WMnFeGa (P4222)

WMnFeGa was modelled from WMnFeAl (F-43m) by replacing Al by Ga, then rearranging the Ga and W atoms into a pattern of space group P4222.

Method
Structure relaxed by r2SCAN in the program VASP. Relaxed separately: PBEsol (Quantum ESPRESSO), the machine-learned potential MACE-MPA-0 and N12 (VASP).

Computing times, on virtual CPUs of a shared Intel Xeon server
Method | k-points | One run
r2SCAN (VASP) | 6×6×6 | not given
r2SCAN (GPAW) | 6×6×6 | 3.6 min on 8 CPUs
PBEsol (Quantum ESPRESSO) | 6×6×6 | not given
N12 (VASP) | 6×6×6 | not given
MACE-MPA-0 | n/a | under 1 s on 1 CPU
One run is the wall time to compute the 16-atom cell from scratch, at fixed geometry with those k-points, plus any analysis of its bands, orbitals and charges, which differs between methods.

The properties listed below are for a state with no moment on Fe or Mn. The formation energy's elemental references include antiferromagnetic fcc Mn. N12 is a nonseparable gradient functional of the Minnesota family, fitted to molecules and solids. The density of states is a broadened average over interpolated bands, and can be 20% or more from the value at the Fermi level itself.

Structure
data_WMnFeGa
_symmetry_space_group_name_H-M 'P4222'
_symmetry_Int_Tables_number 93
_cell_length_a 5.855
_cell_length_b 5.855
_cell_length_c 5.838
_cell_angle_alpha 90
_cell_angle_beta 90
_cell_angle_gamma 90
loop_
_atom_site_label
_atom_site_fract_x
_atom_site_fract_y
_atom_site_fract_z
Ga1 0 0.5 0
Ga2 0.5 0.5 0
W1 0 0 0
W2 0.5 0 0
Mn1 0.2457 0.2457 0.75
Fe1 0.2494 0.2494 0.25

Properties
Property | Method and value
Formation energy (eV/atom) | r2SCAN gives 0.148, PBEsol gives −0.095, MACE-MPA-0 gives −0.051, N12 gives −0.199
Volume per atom (Å³) | r2SCAN gives 12.51, PBEsol gives 12.31, MACE-MPA-0 gives 13.07, N12 gives 12.38
Bulk modulus (GPa) | MACE-MPA-0 gives 171
Density of states within 0.4 eV of E_F (states/eV per atom) | r2SCAN gives 0.41, PBEsol gives 0.60, N12 gives 0.57

It has no band gap in r2SCAN, and the states at the Fermi level are mainly Mn d and Fe d.

Stability
At 0 K, MACE-MPA-0 finds no imaginary vibration at the zone centre. In r2SCAN another ordering, of space group F-43m, lies 75 meV/atom lower.